Relaxed structures from a DFT study of Hf on C's site in C (Fd-3m)

They can include metastable forms and reference structures, such as a clean host or a free molecule. Learned potentials proposed many of the starting structures, and made any amorphous part.

A periodic cell (C279Hf, charge +2), relaxed in r2SCAN:
280
Lattice="0 -7.1195 10.6792 -7.1195 -10.6792 0 10.6792 0 -7.1195" pbc="T T T"
Hf 3.631 -10.144 -6.776
C 9.317 -1.4 -6.704
C 4.903 -7.534 -5.773
C 6.68 -5.775 -5.782
C 8.453 -4.009 -5.785
C 8.443 -0.435 -5.797
C 2.9 -9.018 -5.44
C 5.792 -6.658 -4.886
C 7.566 -4.891 -4.891
C 5.786 -3.113 -4.893
C 9.343 -3.12 -4.894
C 7.568 -1.336 -4.893
C 2.203 -10.204 -4.833
C 4.017 -8.363 -4.803
C 3.121 -11.119 -3.982
C 1.286 -9.31 -3.95
C 4.898 -9.331 -3.979
C 6.677 -7.559 -4.001
C 4.897 -5.767 -3.994
C 6.678 -3.999 -4.002
C 4.897 -2.223 -4.006
C 8.459 -2.222 -4.005
C 6.673 -0.441 -4.005
C 3.104 -7.486 -3.929
C 2.223 -12.012 -3.107
C 0.428 -10.233 -3.094
C 4.006 -10.225 -3.1
C 2.213 -8.428 -3.077
C 5.788 -8.445 -3.104
C 0.438 -6.668 -3.11
C 7.565 -6.671 -3.115
C 4.008 -6.635 -3.077
C 2.225 -4.887 -3.109
C 5.788 -4.886 -3.11
C 4.008 -3.112 -3.114
C 7.567 -3.112 -3.114
C 5.788 -1.336 -3.115
C 3.115 -12.905 -2.22
C -2.219 -11.124 -2.229
C 1.331 -11.122 -2.216
C 4.894 -11.123 -2.219
C -0.456 -9.337 -2.212
C 3.109 -9.336 -2.21
C 4.893 -7.554 -2.213
C 1.323 -7.55 -2.203
C -0.45 -5.785 -2.224
C 3.113 -5.764 -2.203
C 6.675 -5.781 -2.224
C 1.336 -4.011 -2.229
C 4.897 -3.999 -2.221
C 8.456 -4.004 -2.226
C 3.119 -2.226 -2.227
C 6.677 -2.224 -2.224
C 2.223 -13.795 -1.333
C 0.443 -12.014 -1.33
C 4.002 -12.011 -1.334
C -1.337 -10.234 -1.33
C 2.22 -10.231 -1.327
C 5.78 -10.232 -1.335
C 7.558 -8.456 -1.344
C -3.104 -8.45 -1.337
C 0.438 -8.449 -1.324
C 4.001 -8.447 -1.328
C -1.335 -6.672 -1.334
C 2.222 -6.664 -1.322
C 5.781 -6.669 -1.334
C 0.444 -4.898 -1.338
C 4.007 -4.886 -1.325
C 7.565 -4.893 -1.337
C 2.232 -3.124 -1.34
C 5.788 -3.113 -1.333
C 4.013 -1.337 -1.337
C 4.892 -12.901 -0.451
C 6.661 -7.568 -0.457
C 8.452 -5.788 -0.453
C -0.446 -4.015 -0.45
C 1.341 -2.25 -0.455
C 3.117 -14.686 -0.448
C 1.335 -12.905 -0.442
C -3.99 -11.127 -0.449
C -0.446 -11.123 -0.442
C 3.111 -11.124 -0.442
C -2.223 -9.341 -0.442
C 1.33 -9.342 -0.439
C 4.887 -9.345 -0.446
C -0.449 -7.56 -0.438
C 3.111 -7.56 -0.438
C -3.972 -7.529 -0.439
C -2.219 -5.777 -0.445
C 1.333 -5.782 -0.438
C 4.895 -5.782 -0.44
C 3.12 -4.005 -0.44
C 6.677 -4.005 -0.444
C 4.9 -2.226 -0.444
C 0.446 -13.796 0.447
C 4.004 -13.786 0.435
C -1.334 -12.014 0.446
C 2.221 -12.014 0.447
C 5.78 -12.014 0.441
C -3.11 -10.233 0.446
C 0.443 -10.233 0.448
C 3.999 -10.234 0.445
C -1.335 -8.451 0.449
C 2.221 -8.452 0.448
C 5.773 -8.456 0.438
C -4.842 -8.414 0.444
C -3.097 -6.655 0.447
C 0.443 -6.672 0.449
C 4.002 -6.672 0.447
C 7.543 -6.677 0.421
C -1.333 -4.894 0.443
C 2.226 -4.895 0.448
C 5.786 -4.894 0.446
C 9.343 -4.898 0.441
C 0.449 -3.127 0.439
C 4.014 -3.122 0.447
C 2.245 -1.352 0.445
C 1.338 -14.688 1.337
C -3.989 -12.921 1.331
C -0.444 -12.905 1.335
C 3.114 -12.903 1.335
C -2.223 -11.123 1.336
C 1.333 -11.123 1.336
C 4.887 -11.127 1.332
C 6.653 -9.357 1.322
C -3.992 -9.337 1.34
C -0.446 -9.342 1.337
C 3.111 -9.344 1.335
C -2.22 -7.558 1.339
C 1.333 -7.563 1.338
C 4.889 -7.566 1.333
C 8.399 -7.6 1.276
C -0.444 -5.784 1.337
C 3.114 -5.785 1.337
C 6.671 -5.79 1.331
C 10.241 -5.804 1.312
C 1.337 -4.01 1.337
C 4.898 -4.009 1.336
C -0.439 -2.247 1.331
C -5.691 -11.208 1.418
C 9.298 -6.728 2.15
C 4.032 -15.555 2.205
C -1.336 -13.795 2.223
C 2.222 -13.791 2.227
C -6.661 -12.035 2.247
C -3.113 -12.013 2.224
C 0.442 -12.012 2.223
C 4.001 -12.013 2.225
C -4.878 -10.232 2.242
C -1.335 -10.232 2.225
C 2.222 -10.233 2.224
C 5.773 -10.241 2.22
C 0.444 -8.453 2.225
C 4.001 -8.455 2.223
C 7.533 -8.474 2.207
C -3.109 -8.45 2.229
C -1.332 -6.672 2.227
C 2.224 -6.675 2.225
C 5.779 -6.676 2.221
C 0.445 -4.896 2.226
C 4.004 -4.896 2.225
C 7.564 -4.895 2.222
C 2.227 -3.12 2.226
C 1.312 -16.48 3.127
C -0.45 -14.683 3.116
C 3.121 -14.663 3.132
C -5.786 -12.923 3.134
C -2.227 -12.904 3.113
C 1.33 -12.898 3.116
C 4.894 -12.898 3.114
C -3.992 -11.118 3.131
C -0.448 -11.123 3.112
C 3.112 -11.123 3.113
C 6.662 -11.135 3.108
C 8.403 -9.4 3.08
C -2.223 -9.342 3.117
C 1.334 -9.344 3.112
C 4.889 -9.347 3.111
C -0.445 -7.564 3.115
C 3.113 -7.566 3.113
C 6.66 -7.572 3.107
C -2.224 -5.783 3.116
C 1.335 -5.786 3.115
C 4.891 -5.786 3.113
C -0.444 -4.008 3.117
C 3.114 -4.008 3.115
C -1.341 -15.573 4.002
C -3.118 -13.794 4.002
C 0.42 -13.772 4.003
C 4.009 -13.777 4.015
C -4.895 -12.013 4.009
C -1.342 -12.011 4
C 2.222 -12.009 4.004
C 5.782 -12.014 4.006
C 7.546 -10.255 4.004
C -3.11 -10.233 4.01
C 0.443 -10.234 4
C 4.003 -10.234 4.002
C -1.335 -8.454 4.003
C 2.225 -8.456 4.001
C 5.779 -8.458 4.002
C 0.445 -6.676 4.003
C 4.004 -6.676 4.002
C 7.548 -6.677 4.004
C -1.335 -4.895 4.005
C 2.224 -4.897 4.004
C 0.445 -3.124 4.014
C 2.18 -15.499 4.054
C -0.457 -16.459 4.897
C -2.23 -14.684 4.892
C 1.28 -14.627 4.925
C -4.007 -12.905 4.893
C -0.461 -12.896 4.891
C 3.111 -12.888 4.902
C -2.227 -11.126 4.892
C 1.331 -11.123 4.89
C 4.894 -11.119 4.895
C -4.006 -9.343 4.895
C -0.447 -9.347 4.887
C 3.115 -9.345 4.89
C 6.672 -9.345 4.89
C -2.227 -7.565 4.89
C 1.336 -7.567 4.889
C 4.893 -7.566 4.891
C -0.445 -5.786 4.892
C 3.115 -5.787 4.891
C 1.334 -4.01 4.897
C -3.115 -15.575 5.779
C 0.417 -15.558 5.8
C -4.896 -13.794 5.782
C -1.347 -13.791 5.782
C 2.213 -13.756 5.808
C -3.121 -12.015 5.781
C 0.436 -12.013 5.777
C 4.006 -12.004 5.79
C -1.339 -10.242 5.772
C 2.227 -10.236 5.778
C 0.446 -8.46 5.774
C 4.007 -8.457 5.779
C -1.336 -6.677 5.777
C 2.227 -6.678 5.778
C 5.784 -6.674 5.781
C 0.445 -4.899 5.783
C -2.22 -16.463 6.666
C -4.004 -14.684 6.668
C -0.464 -14.673 6.684
C -2.233 -12.906 6.669
C 1.324 -12.886 6.685
C -4.012 -11.127 6.669
C -0.453 -11.141 6.653
C 3.116 -11.118 6.676
C -2.237 -9.358 6.651
C 1.336 -9.352 6.659
C -0.448 -7.574 6.657
C 3.121 -7.566 6.663
C 1.338 -5.788 6.665
C -3.098 -17.355 7.547
C 0.447 -10.269 7.527
C -1.347 -8.481 7.524
C 0.451 -6.687 7.547
C -4.888 -15.576 7.552
C -1.341 -15.571 7.568
C -3.119 -13.795 7.561
C -1.341 -12.024 7.554
C -3.124 -10.241 7.555
C 2.233 -8.462 7.55
C -3.974 -16.468 8.421
C -5.78 -14.665 8.431
C -4.009 -12.904 8.449
C -2.238 -11.145 8.439
C -0.458 -9.421 8.375
C 1.342 -7.575 8.426
C -2.226 -14.68 8.455
C -4.846 -17.352 9.311
C -4.891 -13.785 9.343
C -3.121 -12.021 9.339
C -1.347 -10.271 9.317
C 0.455 -8.547 9.256
C -0.669 -7.916 9.907
C -5.588 -16.341 10.121

A periodic cell (C279Hf, charge -1, atomic moments summing to 0.6 μB), relaxed in r2SCAN:
280
Lattice="0 -7.1195 10.6792 -7.1195 -10.6792 0 10.6792 0 -7.1195" pbc="T T T"
Hf 3.992 -10.236 -6.672
C 9.29 -1.398 -6.705
C 4.89 -7.542 -5.787
C 6.676 -5.777 -5.784
C 8.45 -4.01 -5.783
C 8.444 -0.444 -5.792
C 2.898 -9.115 -5.571
C 2.18 -10.205 -4.853
C 5.783 -6.667 -4.895
C 7.564 -4.894 -4.892
C 5.781 -3.115 -4.893
C 9.345 -3.12 -4.894
C 7.562 -1.338 -4.896
C 3.974 -8.392 -4.846
C 3.12 -11.119 -4.001
C 1.293 -9.346 -3.965
C 4.885 -9.344 -4.002
C 6.67 -7.563 -4.007
C 3.114 -7.512 -3.962
C 4.893 -5.774 -3.999
C 6.675 -4.002 -4.003
C 4.893 -2.226 -4.002
C 8.456 -2.224 -4.007
C 6.67 -0.446 -4.002
C 2.225 -12.016 -3.114
C 0.423 -10.231 -3.093
C 4.003 -10.231 -3.116
C 5.78 -8.451 -3.116
C 2.215 -8.443 -3.097
C 0.443 -6.671 -3.113
C 7.562 -6.676 -3.117
C 3.999 -6.647 -3.091
C 2.224 -4.89 -3.11
C 5.785 -4.89 -3.113
C 4.003 -3.113 -3.111
C 7.566 -3.113 -3.116
C 5.785 -1.337 -3.114
C 3.114 -12.907 -2.222
C -2.221 -11.125 -2.225
C 1.331 -11.124 -2.22
C 4.894 -11.121 -2.226
C -0.456 -9.343 -2.212
C 3.11 -9.34 -2.222
C 1.33 -7.559 -2.216
C 4.89 -7.557 -2.224
C -0.443 -5.784 -2.225
C 3.115 -5.77 -2.211
C 6.672 -5.784 -2.227
C 1.336 -4.009 -2.226
C 4.895 -4.002 -2.221
C 8.454 -4.005 -2.226
C 3.114 -2.224 -2.22
C 6.677 -2.226 -2.225
C 2.223 -13.795 -1.335
C 0.445 -12.015 -1.333
C 4.004 -12.007 -1.342
C -1.338 -10.233 -1.328
C 2.222 -10.232 -1.334
C 5.782 -10.232 -1.337
C 0.441 -8.451 -1.328
C 4.001 -8.452 -1.335
C 7.559 -8.455 -1.34
C -3.097 -8.444 -1.34
C -1.33 -6.669 -1.335
C 2.224 -6.669 -1.328
C 5.779 -6.675 -1.34
C 0.447 -4.897 -1.334
C 4.006 -4.891 -1.327
C 7.565 -4.895 -1.337
C 2.227 -3.119 -1.331
C 5.789 -3.116 -1.334
C 4.008 -1.337 -1.331
C 4.893 -12.89 -0.459
C 6.662 -7.564 -0.458
C 8.451 -5.786 -0.45
C 3.114 -14.682 -0.449
C 1.334 -12.905 -0.445
C -3.995 -11.123 -0.437
C -0.445 -11.124 -0.443
C 3.111 -11.121 -0.448
C -2.222 -9.341 -0.442
C 1.332 -9.342 -0.443
C 4.89 -9.342 -0.448
C -0.445 -7.561 -0.441
C 3.113 -7.563 -0.443
C -3.961 -7.513 -0.443
C -2.212 -5.771 -0.444
C 1.336 -5.784 -0.441
C 4.895 -5.785 -0.444
C -0.443 -4.01 -0.446
C 3.122 -4.01 -0.44
C 6.678 -4.008 -0.445
C 1.335 -2.243 -0.44
C 4.902 -2.23 -0.443
C 0.448 -13.796 0.446
C 4.006 -13.768 0.42
C -1.331 -12.015 0.447
C 2.222 -12.01 0.443
C 5.783 -12.007 0.438
C -3.11 -10.233 0.448
C 0.443 -10.232 0.446
C 4.001 -10.232 0.442
C -1.333 -8.451 0.448
C 2.223 -8.453 0.446
C 5.777 -8.456 0.439
C -4.843 -8.393 0.417
C 0.446 -6.673 0.448
C 4.004 -6.676 0.446
C 7.544 -6.681 0.422
C -3.09 -6.647 0.443
C -1.329 -4.891 0.445
C 2.228 -4.899 0.449
C 5.791 -4.902 0.446
C 9.345 -4.894 0.443
C 0.448 -3.126 0.447
C 4.032 -3.141 0.451
C 2.281 -1.395 0.476
C 1.337 -14.686 1.336
C -3.956 -12.954 1.336
C -0.443 -12.905 1.335
C 3.112 -12.895 1.328
C -2.219 -11.125 1.338
C 1.332 -11.121 1.333
C 4.889 -11.122 1.33
C -3.997 -9.344 1.33
C -0.445 -9.341 1.337
C 3.112 -9.343 1.333
C 6.663 -9.349 1.329
C -2.22 -7.557 1.337
C 1.335 -7.564 1.337
C 4.892 -7.566 1.333
C 8.413 -7.564 1.293
C -0.443 -5.784 1.338
C 3.117 -5.788 1.337
C 6.673 -5.789 1.33
C 10.24 -5.79 1.33
C 1.339 -4.014 1.34
C 4.91 -4.02 1.335
C -0.443 -2.245 1.333
C -5.569 -11.346 1.544
C 4.032 -15.517 2.177
C -1.33 -13.799 2.225
C 2.223 -13.788 2.223
C -3.095 -12.023 2.233
C 0.443 -12.01 2.223
C 4 -12.009 2.221
C -1.333 -10.232 2.226
C 2.223 -10.232 2.223
C 5.776 -10.239 2.221
C -3.113 -8.451 2.224
C 0.445 -8.453 2.226
C 4.003 -8.456 2.223
C 7.544 -8.466 2.216
C -1.333 -6.673 2.227
C 2.226 -6.677 2.227
C 5.784 -6.679 2.223
C 9.3 -6.705 2.181
C 0.447 -4.9 2.229
C 4.011 -4.904 2.227
C 7.564 -4.896 2.224
C 2.236 -3.139 2.235
C -6.645 -12.072 2.273
C -4.851 -10.259 2.266
C 1.326 -16.467 3.12
C -0.448 -14.682 3.113
C 3.113 -14.664 3.116
C -2.218 -12.907 3.118
C 1.328 -12.895 3.113
C 4.89 -12.898 3.112
C -0.446 -11.121 3.115
C 3.111 -11.121 3.112
C 6.658 -11.137 3.114
C 8.406 -9.396 3.116
C -2.221 -9.341 3.118
C 1.334 -9.343 3.114
C 4.891 -9.346 3.113
C -0.444 -7.563 3.117
C 3.115 -7.567 3.115
C 6.668 -7.57 3.111
C -2.227 -5.786 3.116
C 1.336 -5.789 3.118
C 4.896 -5.789 3.114
C -0.445 -4.014 3.121
C 3.121 -4.017 3.12
C -5.786 -12.953 3.159
C -3.965 -11.12 3.153
C -1.335 -15.575 4.003
C 2.169 -15.512 4.033
C -3.112 -13.797 4.006
C 0.418 -13.768 4.005
C 4.001 -13.781 4.003
C -4.887 -12.021 4.021
C -1.337 -12.009 4.008
C 2.221 -12.008 4.003
C 5.776 -12.016 4.003
C 7.537 -10.262 4.001
C -3.096 -10.234 4.025
C 0.445 -10.232 4.004
C 4.002 -10.235 4.003
C -1.333 -8.453 4.005
C 2.225 -8.456 4.004
C 5.781 -8.458 4.003
C 0.446 -6.677 4.007
C 4.006 -6.679 4.005
C 7.56 -6.676 4.002
C -1.336 -4.899 4.007
C 2.228 -4.904 4.011
C 0.448 -3.142 4.029
C -0.448 -16.463 4.893
C -2.224 -14.685 4.892
C 1.287 -14.633 4.891
C -4.001 -12.907 4.9
C -0.458 -12.892 4.892
C 3.109 -12.893 4.897
C -2.218 -11.121 4.903
C 1.332 -11.122 4.892
C 4.891 -11.123 4.895
C 6.667 -9.35 4.895
C -4.006 -9.341 4.894
C -0.444 -9.344 4.894
C 3.114 -9.346 4.894
C -2.227 -7.564 4.893
C 1.336 -7.567 4.895
C 4.895 -7.568 4.893
C -0.446 -5.788 4.896
C 3.117 -5.79 4.896
C 1.335 -4.02 4.908
C -3.111 -15.575 5.78
C 0.426 -15.564 5.79
C -4.893 -13.795 5.784
C -1.341 -13.791 5.784
C 2.214 -13.769 5.793
C -3.113 -12.014 5.788
C 0.439 -12.014 5.779
C 4.002 -12.008 5.786
C -1.332 -10.238 5.784
C 2.225 -10.234 5.783
C 0.445 -8.456 5.783
C 4.005 -8.457 5.784
C -1.336 -6.677 5.783
C 2.227 -6.678 5.785
C 5.788 -6.675 5.779
C 0.446 -4.903 5.79
C -2.214 -16.465 6.664
C -4.001 -14.683 6.668
C -0.452 -14.679 6.677
C -2.227 -12.905 6.674
C 1.33 -12.894 6.678
C -4.007 -11.121 6.671
C -0.445 -11.135 6.663
C 3.114 -11.12 6.677
C -2.229 -9.348 6.666
C 1.335 -9.349 6.67
C -0.448 -7.568 6.67
C 3.118 -7.567 6.672
C 1.336 -5.788 6.674
C -3.093 -17.353 7.545
C -4.887 -15.567 7.548
C 0.443 -10.26 7.542
C -1.342 -8.465 7.546
C -1.335 -15.571 7.565
C -3.114 -13.792 7.563
C -1.336 -12.02 7.56
C -3.118 -10.236 7.561
C 2.225 -8.457 7.565
C 0.446 -6.678 7.565
C -3.965 -16.467 8.418
C -5.788 -14.636 8.411
C -4.004 -12.896 8.448
C -2.229 -11.132 8.448
C -0.443 -9.394 8.41
C -2.219 -14.678 8.453
C 1.328 -7.563 8.452
C -4.851 -17.327 9.306
C -4.889 -13.772 9.335
C -3.116 -12.014 9.341
C -1.343 -10.257 9.335
C 0.417 -8.515 9.297
C -5.575 -16.244 10.03
C -0.662 -7.792 10.02

A periodic cell (C279Hf, charge +1, atomic moments summing to 0.9 μB), relaxed in r2SCAN:
280
Lattice="0 -7.1195 10.6792 -7.1195 -10.6792 0 10.6792 0 -7.1195" pbc="T T T"
C 9.293 -1.403 -6.732
Hf 3.693 -10.41 -6.488
C 4.893 -7.541 -5.772
C 6.674 -5.779 -5.782
C 8.452 -4.008 -5.788
C 8.434 -0.429 -5.8
C 2.889 -9.006 -5.508
C 5.786 -6.663 -4.888
C 7.565 -4.892 -4.893
C 5.784 -3.113 -4.894
C 9.346 -3.115 -4.898
C 7.565 -1.334 -4.896
C 2.169 -10.175 -4.825
C 3.999 -8.363 -4.815
C 3.125 -11.103 -3.985
C 1.282 -9.317 -3.951
C 4.897 -9.336 -3.984
C 6.675 -7.56 -4.002
C 4.894 -5.77 -3.996
C 6.676 -4 -4.004
C 4.895 -2.224 -4.005
C 8.459 -2.219 -4.01
C 6.67 -0.441 -4.003
C 3.109 -7.494 -3.937
C 2.225 -12.01 -3.114
C 0.421 -10.229 -3.09
C 4.009 -10.222 -3.099
C 2.213 -8.43 -3.08
C 5.787 -8.447 -3.106
C 0.437 -6.67 -3.108
C 7.564 -6.672 -3.115
C 4.004 -6.638 -3.079
C 2.225 -4.889 -3.108
C 5.787 -4.887 -3.112
C 4.007 -3.114 -3.114
C 7.568 -3.111 -3.117
C 5.786 -1.336 -3.115
C 3.117 -12.903 -2.223
C -2.222 -11.125 -2.226
C 1.331 -11.119 -2.218
C 4.897 -11.123 -2.216
C -0.461 -9.34 -2.208
C 3.109 -9.334 -2.211
C 1.324 -7.552 -2.205
C 4.891 -7.555 -2.216
C -0.451 -5.787 -2.222
C 3.114 -5.766 -2.205
C 6.674 -5.782 -2.227
C 1.335 -4.012 -2.228
C 4.897 -4 -2.222
C 8.455 -4.002 -2.228
C 3.118 -2.226 -2.226
C 6.678 -2.224 -2.226
C 2.223 -13.793 -1.337
C 0.444 -12.014 -1.333
C 4.003 -12.011 -1.333
C -1.341 -10.234 -1.327
C 2.221 -10.23 -1.329
C 5.782 -10.233 -1.331
C -3.118 -8.457 -1.329
C 0.436 -8.45 -1.323
C 7.559 -8.455 -1.341
C 4.001 -8.448 -1.328
C -1.34 -6.676 -1.331
C 2.222 -6.666 -1.322
C 5.781 -6.672 -1.336
C 0.444 -4.9 -1.335
C 4.007 -4.889 -1.326
C 7.564 -4.893 -1.34
C 2.232 -3.124 -1.337
C 5.79 -3.115 -1.335
C 4.013 -1.339 -1.336
C 6.661 -7.566 -0.458
C 8.45 -5.786 -0.455
C -0.448 -4.017 -0.451
C 1.342 -2.247 -0.451
C 3.114 -14.683 -0.45
C 1.334 -12.904 -0.445
C 4.891 -12.902 -0.448
C -3.989 -11.133 -0.444
C -0.445 -11.124 -0.442
C 3.11 -11.123 -0.443
C -2.227 -9.345 -0.438
C 1.33 -9.342 -0.439
C 4.888 -9.344 -0.444
C -3.998 -7.552 -0.436
C -0.45 -7.562 -0.437
C 3.111 -7.561 -0.439
C -2.227 -5.784 -0.443
C 1.333 -5.784 -0.438
C 4.896 -5.784 -0.442
C 3.123 -4.009 -0.44
C 6.678 -4.006 -0.446
C 4.904 -2.23 -0.444
C 0.446 -13.795 0.445
C 4.001 -13.787 0.437
C -1.331 -12.016 0.447
C 2.221 -12.012 0.445
C 5.779 -12.016 0.445
C 0.443 -10.233 0.448
C 3.999 -10.234 0.445
C 2.222 -8.453 0.449
C 5.775 -8.456 0.439
C -4.886 -8.443 0.449
C -3.111 -6.668 0.448
C 4.003 -6.674 0.447
C 7.542 -6.678 0.419
C -1.335 -4.898 0.445
C 2.228 -4.898 0.448
C 5.791 -4.9 0.446
C 9.341 -4.896 0.436
C 0.453 -3.13 0.436
C 4.032 -3.139 0.449
C -3.109 -10.236 0.45
C -1.337 -8.453 0.451
C 0.443 -6.674 0.45
C 2.296 -1.389 0.456
C 1.336 -14.685 1.334
C -3.955 -12.95 1.334
C -0.443 -12.906 1.335
C 3.111 -12.901 1.332
C -2.218 -11.127 1.339
C 1.332 -11.122 1.335
C 4.886 -11.127 1.333
C 6.657 -9.353 1.325
C -3.991 -9.343 1.344
C -0.446 -9.343 1.338
C 3.111 -9.344 1.336
C -2.223 -7.561 1.34
C 1.333 -7.564 1.338
C 4.89 -7.566 1.333
C 8.404 -7.58 1.278
C -0.446 -5.785 1.338
C 3.116 -5.788 1.338
C 6.673 -5.79 1.33
C 10.232 -5.789 1.314
C 1.341 -4.014 1.338
C 4.908 -4.018 1.336
C -0.433 -2.244 1.316
C -5.526 -11.287 1.492
C 4.007 -15.56 2.21
C -1.33 -13.799 2.225
C 2.22 -13.787 2.224
C -3.094 -12.023 2.235
C 0.443 -12.011 2.224
C 3.999 -12.014 2.225
C -1.333 -10.233 2.228
C 2.222 -10.233 2.225
C 5.774 -10.241 2.221
C -3.109 -8.451 2.23
C 0.444 -8.454 2.227
C 4.001 -8.456 2.224
C 7.537 -8.467 2.206
C -1.334 -6.673 2.228
C 2.224 -6.676 2.227
C 5.78 -6.677 2.221
C 9.302 -6.699 2.152
C 0.447 -4.898 2.226
C 4.009 -4.902 2.226
C 7.564 -4.895 2.221
C 2.239 -3.133 2.229
C -6.628 -12.049 2.259
C -4.828 -10.244 2.275
C 1.325 -16.469 3.119
C -0.448 -14.684 3.116
C 3.11 -14.664 3.118
C -5.772 -12.935 3.146
C -2.217 -12.91 3.12
C 1.328 -12.896 3.114
C 4.888 -12.902 3.116
C -0.446 -11.123 3.116
C 3.111 -11.123 3.114
C 6.659 -11.137 3.111
C 8.404 -9.395 3.089
C -2.219 -9.343 3.121
C 1.334 -9.344 3.114
C 4.889 -9.347 3.112
C -0.444 -7.564 3.116
C 3.113 -7.566 3.115
C 6.663 -7.569 3.107
C -2.225 -5.783 3.115
C 1.336 -5.787 3.117
C 4.893 -5.789 3.115
C -0.442 -4.007 3.115
C 3.12 -4.015 3.12
C -3.959 -11.121 3.161
C -1.34 -15.574 4.004
C 2.179 -15.5 4.026
C -3.114 -13.798 4.008
C 0.418 -13.77 4.004
C 4 -13.783 4.01
C -4.883 -12.017 4.023
C -1.337 -12.012 4.008
C 2.22 -12.009 4.004
C 5.777 -12.018 4.006
C 7.542 -10.257 3.999
C -3.093 -10.235 4.029
C 0.444 -10.234 4.003
C 4.002 -10.235 4.003
C -1.333 -8.454 4.005
C 2.225 -8.456 4.003
C 5.779 -8.457 4.002
C 0.446 -6.676 4.004
C 4.004 -6.678 4.004
C 7.55 -6.67 3.999
C -1.335 -4.894 4.003
C 2.226 -4.901 4.008
C 0.449 -3.129 4.019
C -0.457 -16.458 4.897
C -2.229 -14.686 4.897
C 1.281 -14.627 4.908
C -4.002 -12.91 4.904
C -0.459 -12.896 4.895
C 3.109 -12.891 4.9
C -2.218 -11.126 4.904
C 1.332 -11.124 4.892
C 4.892 -11.121 4.895
C -4.004 -9.344 4.9
C -0.445 -9.347 4.892
C 3.114 -9.346 4.892
C 6.669 -9.346 4.89
C -2.227 -7.564 4.891
C 1.335 -7.567 4.892
C 4.892 -7.567 4.893
C -0.445 -5.786 4.892
C 3.115 -5.79 4.895
C 1.336 -4.014 4.902
C -3.117 -15.577 5.785
C 0.415 -15.555 5.797
C -4.896 -13.799 5.789
C -1.346 -13.792 5.786
C 2.212 -13.76 5.803
C -3.116 -12.017 5.79
C 0.437 -12.015 5.78
C 4.004 -12.006 5.789
C -1.334 -10.242 5.781
C 2.225 -10.236 5.78
C 0.445 -8.459 5.778
C 4.005 -8.457 5.782
C -1.337 -6.676 5.778
C 2.225 -6.679 5.782
C 5.781 -6.674 5.784
C 0.445 -4.9 5.785
C -2.227 -16.465 6.674
C -4.008 -14.689 6.677
C -0.464 -14.675 6.684
C -2.233 -12.908 6.676
C 1.325 -12.89 6.684
C -4.01 -11.128 6.675
C -0.449 -11.141 6.659
C 3.115 -11.12 6.677
C -2.234 -9.354 6.659
C 1.335 -9.353 6.663
C -0.449 -7.571 6.661
C 3.117 -7.568 6.669
C 1.334 -5.79 6.671
C 0.445 -10.27 7.531
C -1.346 -8.475 7.531
C -3.11 -17.357 7.559
C -4.898 -15.578 7.562
C -1.346 -15.573 7.572
C -3.121 -13.798 7.567
C -1.34 -12.025 7.56
C -3.122 -10.241 7.559
C 2.229 -8.462 7.554
C 0.444 -6.683 7.553
C -3.996 -16.473 8.444
C -5.793 -14.672 8.44
C -2.236 -11.142 8.445
C -0.447 -9.413 8.386
C 1.335 -7.578 8.433
C -2.233 -14.685 8.46
C -4.013 -12.909 8.454
C -4.885 -17.358 9.334
C -4.901 -13.793 9.346
C -3.124 -12.023 9.342
C -1.345 -10.267 9.322
C 0.442 -8.536 9.255
C -0.658 -7.835 9.905
C -5.714 -16.391 10.162
